Relaxed structures: Ga3AlN3Sb

In Ga3AlN3Sb, every Ga atom was replaced by B or In. Each began in the structure of Ga3AlN3Sb, and the atoms and the lattice relaxed within its symmetry.

B3AlN3Sb (Pm), unstable to distortion according to a learned potential, relaxed in PBEsol (VASP):
{"group": "Pm", "cell": {"a": 4.955, "b": 2.781, "c": 6.538, "beta": 93.16}, "sites": [["Al", "1b", 0.4651, 0.5, 0.8494], ["B", "1a", 0.5583, 0, 0.175], ["B", "1a", 0.9218, 0, 0.7961], ["B", "1b", 0.9743, 0.5, 0.089], ["N", "1a", 0.6454, 0, 0.7434], ["N", "1b", 0.07, 0.5, 0.8665], ["N", "1b", 0.6771, 0.5, 0.132], ["Sb", "1a", 0.188, 0, 0.3486]]}

In3AlN3Sb (Pm), relaxed in r2SCAN (VASP):
{"group": "Pm", "cell": {"a": 5.473, "b": 3.427, "c": 8.221, "beta": 90.63}, "sites": [["Al", "1b", 0.5104, 0.5, 0.8561], ["In", "1a", 0.5478, 0, 0.2386], ["In", "1a", 0.9908, 0, 0.7317], ["In", "1b", 0.9977, 0.5, 0.0796], ["N", "1a", 0.6191, 0, 0.7866], ["N", "1b", 0.1623, 0.5, 0.8469], ["N", "1b", 0.6021, 0.5, 0.0846], ["Sb", "1a", 0.0698, 0, 0.3759]]}

In3AlN3Sb (Pm), relaxed in PBEsol (VASP):
{"group": "Pm", "cell": {"a": 5.456, "b": 3.413, "c": 8.224, "beta": 90.36}, "sites": [["Al", "1b", 0.5126, 0.5, 0.8561], ["In", "1a", 0.5435, 0, 0.2384], ["In", "1a", 0.9942, 0, 0.7317], ["In", "1b", 0.9979, 0.5, 0.079], ["N", "1a", 0.6223, 0, 0.7865], ["N", "1b", 0.1637, 0.5, 0.8464], ["N", "1b", 0.6014, 0.5, 0.0851], ["Sb", "1a", 0.0644, 0, 0.3767]]}

In3AlN3Sb (Pm), held on the lattice of Ga3AlN3Sb, relaxed in r2SCAN (VASP):
{"group": "Pm", "cell": {"a": 5.19, "b": 3.256, "c": 7.457, "beta": 91.15}, "sites": [["Al", "1b", 0.4162, 0.5, 0.8351], ["In", "1a", 0.6829, 0, 0.2124], ["In", "1a", 0.9072, 0, 0.7027], ["In", "1b", 0.1058, 0.5, 0.1336], ["N", "1a", 0.507, 0, 0.7252], ["N", "1b", 0.0603, 0.5, 0.8455], ["N", "1b", 0.508, 0.5, 0.0711], ["Sb", "1a", 0.3126, 0, 0.4745]]}

In3AlN3Sb (Pm), held on the lattice of Ga3AlN3Sb, relaxed in PBEsol (VASP):
{"group": "Pm", "cell": {"a": 5.177, "b": 3.246, "c": 7.422, "beta": 91.89}, "sites": [["Al", "1b", 0.4186, 0.5, 0.8354], ["In", "1a", 0.6865, 0, 0.2192], ["In", "1a", 0.9045, 0, 0.6991], ["In", "1b", 0.1065, 0.5, 0.1313], ["N", "1a", 0.5066, 0, 0.7246], ["N", "1b", 0.06, 0.5, 0.8435], ["N", "1b", 0.5112, 0.5, 0.0746], ["Sb", "1a", 0.3061, 0, 0.4723]]}
